Relaxed structures: Ga3Al3P4Sb2

In Ga3Al3P4Sb2, every Sb atom was replaced by As or Bi. Each began in the structure of Ga3Al3P4Sb2, and the atoms and the lattice relaxed within its symmetry.

Ga3Al3P4Sb2 (Pmm2), relaxed in r2SCAN:
{"group": "Pmm2", "cell": {"a": 4.02, "b": 12.072, "c": 5.684}, "sites": [["Al", "1b", 0, 0.5, 0.9624], ["Al", "2h", 0.5, 0.3195, 0.5182], ["Ga", "1c", 0.5, 0, 0.4636], ["Ga", "2g", 0, 0.1786, 0.0173], ["P", "2g", 0, 0.3298, 0.7493], ["P", "2h", 0.5, 0.1688, 0.2501], ["Sb", "1a", 0, 0, 0.7509], ["Sb", "1d", 0.5, 0.5, 0.2534]]}

Ga3Al3P4As2 (Pmm2), relaxed in r2SCAN:
{"group": "Pmm2", "cell": {"a": 3.913, "b": 11.743, "c": 5.53}, "sites": [["Al", "1b", 0, 0.5, 0.9896], ["Al", "2h", 0.5, 0.3289, 0.5056], ["As", "1a", 0, 0, 0.7499], ["As", "1d", 0.5, 0.5, 0.2516], ["Ga", "1c", 0.5, 0, 0.4882], ["Ga", "2g", 0, 0.1702, 0.0054], ["P", "2g", 0, 0.3322, 0.7498], ["P", "2h", 0.5, 0.1671, 0.2496]]}

Ga3Al3P4As2 (Pmm2), relaxed in PBEsol:
{"group": "Pmm2", "cell": {"a": 3.907, "b": 11.727, "c": 5.519}, "sites": [["Al", "1b", 0, 0.5, 0.9889], ["Al", "2h", 0.5, 0.3285, 0.5057], ["As", "1a", 0, 0, 0.75], ["As", "1d", 0.5, 0.5, 0.2519], ["Ga", "1c", 0.5, 0, 0.488], ["Ga", "2g", 0, 0.1702, 0.0057], ["P", "2g", 0, 0.3319, 0.7499], ["P", "2h", 0.5, 0.1669, 0.2492]]}

Ga3Al3P4Bi2 (Pmm2), relaxed in PBEsol:
{"group": "Pmm2", "cell": {"a": 4.044, "b": 12.154, "c": 5.73}, "sites": [["Al", "1b", 0, 0.5, 0.9524], ["Al", "2h", 0.5, 0.3159, 0.5229], ["Bi", "1a", 0, 0, 0.7527], ["Bi", "1d", 0.5, 0.5, 0.2551], ["Ga", "1c", 0.5, 0, 0.4529], ["Ga", "2g", 0, 0.1828, 0.0224], ["P", "2g", 0, 0.3291, 0.7487], ["P", "2h", 0.5, 0.1695, 0.2495]]}

Ga3Al3P4Bi2 (Pmm2), held on the lattice of Ga3Al3P4Sb2, relaxed in r2SCAN:
{"group": "Pmm2", "cell": {"a": 4.02, "b": 12.072, "c": 5.684}, "sites": [["Al", "1b", 0, 0.5, 0.9531], ["Al", "2h", 0.5, 0.3163, 0.5228], ["Bi", "1a", 0, 0, 0.7528], ["Bi", "1d", 0.5, 0.5, 0.255], ["Ga", "1c", 0.5, 0, 0.453], ["Ga", "2g", 0, 0.1827, 0.0222], ["P", "2g", 0, 0.3293, 0.7485], ["P", "2h", 0.5, 0.1697, 0.2496]]}

Ga3Al3P4Bi2 (Pmm2), held on the lattice of Ga3Al3P4Sb2, relaxed in PBEsol:
{"group": "Pmm2", "cell": {"a": 4.01, "b": 12.042, "c": 5.666}, "sites": [["Al", "1b", 0, 0.5, 0.9519], ["Al", "2h", 0.5, 0.3157, 0.5232], ["Bi", "1a", 0, 0, 0.7534], ["Bi", "1d", 0.5, 0.5, 0.2559], ["Ga", "1c", 0.5, 0, 0.4525], ["Ga", "2g", 0, 0.183, 0.0228], ["P", "2g", 0, 0.329, 0.7483], ["P", "2h", 0.5, 0.1694, 0.2489]]}
